Relaxed structures: Mg3Zn5O8

In Mg3Zn5O8, every O atom was replaced by S, Se or Te. Each began in the structure of Mg3Zn5O8, and the atoms and the lattice relaxed within its symmetry.

Mg3Zn5S8 (Pm), relaxed in r2SCAN (VASP):
{"group": "Pm", "cell": {"a": 9.246, "b": 3.877, "c": 9.252, "beta": 93.42}, "sites": [["Mg", "1a", 0.8361, 0, 0.1616], ["Mg", "1a", 0.9216, 0, 0.5879], ["Mg", "1b", 0.5754, 0.5, 0.417], ["S", "1a", 0.0303, 0, 0.3529], ["S", "1a", 0.1128, 0, 0.7818], ["S", "1a", 0.5223, 0, 0.8561], ["S", "1a", 0.6005, 0, 0.2647], ["S", "1b", 0.2744, 0.5, 0.1073], ["S", "1b", 0.3457, 0.5, 0.5307], ["S", "1b", 0.7672, 0.5, 0.6085], ["S", "1b", 0.8584, 0.5, 0.0095], ["Zn", "1a", 0.3336, 0, 0.6738], ["Zn", "1a", 0.4158, 0, 0.0807], ["Zn", "1b", 0.0896, 0.5, 0.921], ["Zn", "1b", 0.1719, 0.5, 0.3347], ["Zn", "1b", 0.6658, 0.5, 0.8331]]}

Mg3Zn5S8 (Pm), relaxed in PBEsol (VASP):
{"group": "Pm", "cell": {"a": 9.211, "b": 3.861, "c": 9.218, "beta": 93.43}, "sites": [["Mg", "1a", 0.8367, 0, 0.1609], ["Mg", "1a", 0.922, 0, 0.5889], ["Mg", "1b", 0.5745, 0.5, 0.4166], ["S", "1a", 0.0312, 0, 0.353], ["S", "1a", 0.1146, 0, 0.7828], ["S", "1a", 0.5221, 0, 0.8564], ["S", "1a", 0.5998, 0, 0.2631], ["S", "1b", 0.2743, 0.5, 0.1079], ["S", "1b", 0.3444, 0.5, 0.5314], ["S", "1b", 0.7661, 0.5, 0.6094], ["S", "1b", 0.8592, 0.5, 0.0075], ["Zn", "1a", 0.3344, 0, 0.6736], ["Zn", "1a", 0.4147, 0, 0.0803], ["Zn", "1b", 0.0909, 0.5, 0.9209], ["Zn", "1b", 0.1716, 0.5, 0.3348], ["Zn", "1b", 0.6648, 0.5, 0.8337]]}

Mg3Zn5Se8 (Pm), relaxed in PBEsol (VASP):
{"group": "Pm", "cell": {"a": 9.693, "b": 4.057, "c": 9.7, "beta": 93.27}, "sites": [["Mg", "1a", 0.837, 0, 0.1616], ["Mg", "1a", 0.9223, 0, 0.5894], ["Mg", "1b", 0.5752, 0.5, 0.4165], ["Se", "1a", 0.0312, 0, 0.3532], ["Se", "1a", 0.1146, 0, 0.7827], ["Se", "1a", 0.5218, 0, 0.8561], ["Se", "1a", 0.5992, 0, 0.2623], ["Se", "1b", 0.2737, 0.5, 0.1077], ["Se", "1b", 0.3448, 0.5, 0.531], ["Se", "1b", 0.766, 0.5, 0.6094], ["Se", "1b", 0.8589, 0.5, 0.0075], ["Zn", "1a", 0.3348, 0, 0.6734], ["Zn", "1a", 0.4141, 0, 0.0798], ["Zn", "1b", 0.0908, 0.5, 0.9212], ["Zn", "1b", 0.172, 0.5, 0.3353], ["Zn", "1b", 0.6647, 0.5, 0.8341]]}

Mg3Zn5Te8 (Pm), relaxed in r2SCAN (VASP):
{"group": "Pm", "cell": {"a": 10.53, "b": 4.4, "c": 10.54, "beta": 93.01}, "sites": [["Mg", "1a", 0.8372, 0, 0.163], ["Mg", "1a", 0.9234, 0, 0.5895], ["Mg", "1b", 0.5765, 0.5, 0.4173], ["Te", "1a", 0.0321, 0, 0.3529], ["Te", "1a", 0.1145, 0, 0.7828], ["Te", "1a", 0.5212, 0, 0.8554], ["Te", "1a", 0.5978, 0, 0.2617], ["Te", "1b", 0.2731, 0.5, 0.1066], ["Te", "1b", 0.3449, 0.5, 0.5306], ["Te", "1b", 0.7664, 0.5, 0.6101], ["Te", "1b", 0.858, 0.5, 0.0078], ["Zn", "1a", 0.3346, 0, 0.6734], ["Zn", "1a", 0.4139, 0, 0.0792], ["Zn", "1b", 0.0901, 0.5, 0.9214], ["Zn", "1b", 0.1733, 0.5, 0.3349], ["Zn", "1b", 0.6644, 0.5, 0.8347]]}

Mg3Zn5Te8 (Pm), relaxed in PBEsol (VASP):
{"group": "Pm", "cell": {"a": 10.475, "b": 4.368, "c": 10.486, "beta": 93.03}, "sites": [["Mg", "1a", 0.8376, 0, 0.1628], ["Mg", "1a", 0.9239, 0, 0.5901], ["Mg", "1b", 0.5758, 0.5, 0.4167], ["Te", "1a", 0.0333, 0, 0.353], ["Te", "1a", 0.116, 0, 0.7837], ["Te", "1a", 0.521, 0, 0.8557], ["Te", "1a", 0.5968, 0, 0.2595], ["Te", "1b", 0.2728, 0.5, 0.1072], ["Te", "1b", 0.3441, 0.5, 0.5314], ["Te", "1b", 0.7651, 0.5, 0.611], ["Te", "1b", 0.8586, 0.5, 0.0059], ["Zn", "1a", 0.3353, 0, 0.6736], ["Zn", "1a", 0.4124, 0, 0.0782], ["Zn", "1b", 0.0911, 0.5, 0.9217], ["Zn", "1b", 0.1739, 0.5, 0.3355], ["Zn", "1b", 0.6636, 0.5, 0.8353]]}
